Relaxed structures: CaZrNb2O8

Shear strain was applied to CaZrNb2O8 between [110] and [001]. The strain is the decrease of the right angle between them, in hundredths of a radian. Only the atoms relaxed in the strained cells.

CaZrNb2O8 (I-4m2), relaxed in HSE06 (VASP):
{"group": "I-4m2", "cell": {"a": 7.141, "c": 6.486}, "sites": [["Ca", "2a", 0, 0, 0], ["Nb", "2b", 0, 0, 0.5], ["Nb", "2c", 0, 0.5, 0.25], ["O", "8i", 0, 0.206, 0.6688], ["O", "8i", 0, 0.3175, 0.0517], ["Zr", "2d", 0, 0.5, 0.75]]}

CaZrNb2O8 (I-4m2), +1.5% shear strain between [110] and [001], relaxed in HSE06 (VASP):
{"group": "C2", "cell": {"a": 6.486, "b": 10.099, "c": 5.96, "beta": 122.1}, "sites": [["Ca", "2a", 0, 0.9982, 0], ["Nb", "2a", 0, 0.5005, 0], ["Nb", "2b", 0, 0.251, 0.5], ["O", "4c", 0.0638, 0.603, 0.7901], ["O", "4c", 0.101, 0.1582, 0.3136], ["O", "4c", 0.2087, 0.8408, 0.3212], ["O", "4c", 0.2302, 0.8969, 0.798], ["Zr", "2b", 0, 0.7523, 0.5]]}

CaZrNb2O8 (I-4m2), +1.5% shear strain between [110] and [001], relaxed in PBEsol (VASP):
{"group": "C2", "cell": {"a": 6.466, "b": 10.085, "c": 5.949, "beta": 122.05}, "sites": [["Ca", "2a", 0, 0.9987, 0], ["Nb", "2a", 0, 0.4999, 0], ["Nb", "2b", 0, 0.2511, 0.5], ["O", "4c", 0.0654, 0.6033, 0.7902], ["O", "4c", 0.1047, 0.1578, 0.3139], ["O", "4c", 0.2073, 0.8417, 0.3182], ["O", "4c", 0.2275, 0.8964, 0.796], ["Zr", "2b", 0, 0.7517, 0.5]]}

CaZrNb2O8 (I-4m2), +1.5% shear strain between [110] and [001], relaxed in r2SCAN (VASP):
{"group": "C2", "cell": {"a": 6.509, "b": 10.113, "c": 5.972, "beta": 122.16}, "sites": [["Ca", "2a", 0, 0.9985, 0], ["Nb", "2a", 0, 0.5003, 0], ["Nb", "2b", 0, 0.2512, 0.5], ["O", "4c", 0.0651, 0.603, 0.7901], ["O", "4c", 0.1022, 0.1579, 0.3134], ["O", "4c", 0.208, 0.8414, 0.3196], ["O", "4c", 0.2286, 0.8967, 0.7973], ["Zr", "2b", 0, 0.752, 0.5]]}

CaZrNb2O8 (I-4m2), +3% shear strain between [110] and [001], relaxed in HSE06 (VASP):
{"group": "C2", "cell": {"a": 6.487, "b": 10.099, "c": 5.92, "beta": 121.49}, "sites": [["Ca", "2a", 0, 0.9965, 0], ["Nb", "2a", 0, 0.5009, 0], ["Nb", "2b", 0, 0.252, 0.5], ["O", "4c", 0.0619, 0.6031, 0.7866], ["O", "4c", 0.0952, 0.1576, 0.3099], ["O", "4c", 0.2074, 0.8406, 0.3243], ["O", "4c", 0.232, 0.8968, 0.8017], ["Zr", "2b", 0, 0.7544, 0.5]]}

CaZrNb2O8 (I-4m2), +3% shear strain between [110] and [001], relaxed in PBEsol (VASP):
{"group": "C2", "cell": {"a": 6.466, "b": 10.085, "c": 5.908, "beta": 121.44}, "sites": [["Ca", "2a", 0, 0.9975, 0], ["Nb", "2a", 0, 0.4999, 0], ["Nb", "2b", 0, 0.2522, 0.5], ["O", "4c", 0.0638, 0.6032, 0.7873], ["O", "4c", 0.1012, 0.1575, 0.3115], ["O", "4c", 0.2065, 0.8416, 0.3202], ["O", "4c", 0.2288, 0.8962, 0.7989], ["Zr", "2b", 0, 0.7533, 0.5]]}

CaZrNb2O8 (I-4m2), +3% shear strain between [110] and [001], relaxed in r2SCAN (VASP):
{"group": "C2", "cell": {"a": 6.51, "b": 10.113, "c": 5.931, "beta": 121.55}, "sites": [["Ca", "2a", 0, 0.9971, 0], ["Nb", "2a", 0, 0.5004, 0], ["Nb", "2b", 0, 0.2522, 0.5], ["O", "4c", 0.0635, 0.603, 0.787], ["O", "4c", 0.0978, 0.1575, 0.3105], ["O", "4c", 0.207, 0.8412, 0.322], ["O", "4c", 0.2302, 0.8965, 0.8005], ["Zr", "2b", 0, 0.7539, 0.5]]}

CaZrNb2O8 (I-4m2), +4.5% shear strain between [110] and [001], relaxed in HSE06 (VASP):
{"group": "C2", "cell": {"a": 6.488, "b": 10.099, "c": 5.879, "beta": 120.87}, "sites": [["Ca", "2a", 0, 0.9949, 0], ["Nb", "2a", 0, 0.5012, 0], ["Nb", "2b", 0, 0.2529, 0.5], ["O", "4c", 0.0601, 0.6032, 0.7832], ["O", "4c", 0.0896, 0.157, 0.3062], ["O", "4c", 0.2067, 0.8405, 0.3271], ["O", "4c", 0.2338, 0.8966, 0.8053], ["Zr", "2b", 0, 0.7563, 0.5]]}

CaZrNb2O8 (I-4m2), +4.5% shear strain between [110] and [001], relaxed in PBEsol (VASP):
{"group": "C2", "cell": {"a": 6.467, "b": 10.085, "c": 5.868, "beta": 120.82}, "sites": [["Ca", "2a", 0, 0.9962, 0], ["Nb", "2a", 0, 0.4997, 0], ["Nb", "2b", 0, 0.2532, 0.5], ["O", "4c", 0.0621, 0.6032, 0.7845], ["O", "4c", 0.0978, 0.1573, 0.309], ["O", "4c", 0.2061, 0.8416, 0.3219], ["O", "4c", 0.23, 0.896, 0.8017], ["Zr", "2b", 0, 0.7549, 0.5]]}

CaZrNb2O8 (I-4m2), +4.5% shear strain between [110] and [001], relaxed in r2SCAN (VASP):
{"group": "C2", "cell": {"a": 6.51, "b": 10.113, "c": 5.89, "beta": 120.93}, "sites": [["Ca", "2a", 0, 0.9957, 0], ["Nb", "2a", 0, 0.5005, 0], ["Nb", "2b", 0, 0.2533, 0.5], ["O", "4c", 0.0619, 0.603, 0.784], ["O", "4c", 0.093, 0.157, 0.3074], ["O", "4c", 0.2062, 0.8411, 0.3243], ["O", "4c", 0.2317, 0.8963, 0.8036], ["Zr", "2b", 0, 0.7557, 0.5]]}
